Computed properties of HfCo2P2 (P-3m1)

The starting structure is a calculated one from the Alexandria database (agm002232246).

The geometry is from r2SCAN (our DFT code, 500 eV cutoff) under symmetry constraints. Single-point runs followed with the hybrid HSE06 (our DFT code). Values from PBEsol (our DFT code) and the machine-learned potential PET-OMat-S follow a separate relaxation.

Computing times, on virtual CPUs of a shared AMD EPYC server
Method | k-points | One run
r2SCAN (our DFT code) | 11×11×6 | 46 s on 1 CPU
r2SCAN (VASP) | 11×11×6 | not given
PBEsol (our DFT code) | 11×11×6 | 23 s on 1 CPU
rMS-RPBEl (VASP) | 11×11×6 | not given
r2SCAN+rVV10 (our DFT code) | 11×11×6 | 25 s on 1 CPU
HSE06 (our DFT code) | 10×10×6 | 56 s on 4 CPUs
HISS (our DFT code) | 10×10×6 | 60 s on 4 CPUs
PET-OMat-S | n/a | under 1 s on 1 CPU
PBEsol+DMFT (w2dynamics) | 10×10×6 | not given
One run is the wall time to compute the 5-atom cell from scratch, at fixed geometry with those k-points, plus any analysis of its bands, orbitals and charges, which differs between methods. DMFT's k-points and times are for primitive cells, which can have fewer atoms, and one run covers its bands and all the iterations of its loop.

The properties listed below are for a state with no moment on Co. The formation energy's elemental references include orthorhombic P. HSE06 tends to make a metal's bands too wide and its moments too large, so a GGA is often nearer to measurement. The density of states is a broadened average over interpolated bands, and can be 20% or more from the value at the Fermi level itself.

Property | r2SCAN | HSE06 | PBEsol | PET-OMat-S
Formation energy (eV/atom) | −0.874 | n/a | −0.979 | −0.899
Volume per atom (Å³) | 13.67 | n/a | 13.48 | 13.90
Bulk modulus (GPa) | n/a | n/a | 197 | 177
Density of states at E_F (states/eV per atom) | 0.74 | 0.48 | 0.76 | n/a
Shear modulus (GPa) | n/a | n/a | 85 | 76
Debye temperature from elasticity (K) | n/a | n/a | 435 | 412
Highest phonon at Γ (cm⁻¹) | n/a | n/a | 420 | 407

It has no band gap in r2SCAN. It has none in HSE06 or HISS either. Dynamical mean-field theory (PBEsol+DMFT in w2dynamics; U = 7.3 eV and J = 0.88 eV on Co d; a static U of 2 eV on P p) describes the paramagnet at 600 K. Such results depend on U and J, and some true Mott insulators stay metals. The paramagnet is a Fermi liquid. It has a mass enhancement of 1.2 and no large unscreened d moment.

At 0 K, PBEsol finds no imaginary vibration at the zone centre.

The crystal is trigonal (P-3m1). Its primitive cell in POSCAR format:
HfCo2P2
1.0
3.6485 0 0
-1.8242 3.1597 0
0 0 5.9309
P Co Hf
2 2 1
Direct
0.3333 0.6667 0.7286
0.6667 0.3333 0.2714
0.3333 0.6667 0.3595
0.6667 0.3333 0.6405
0 0 0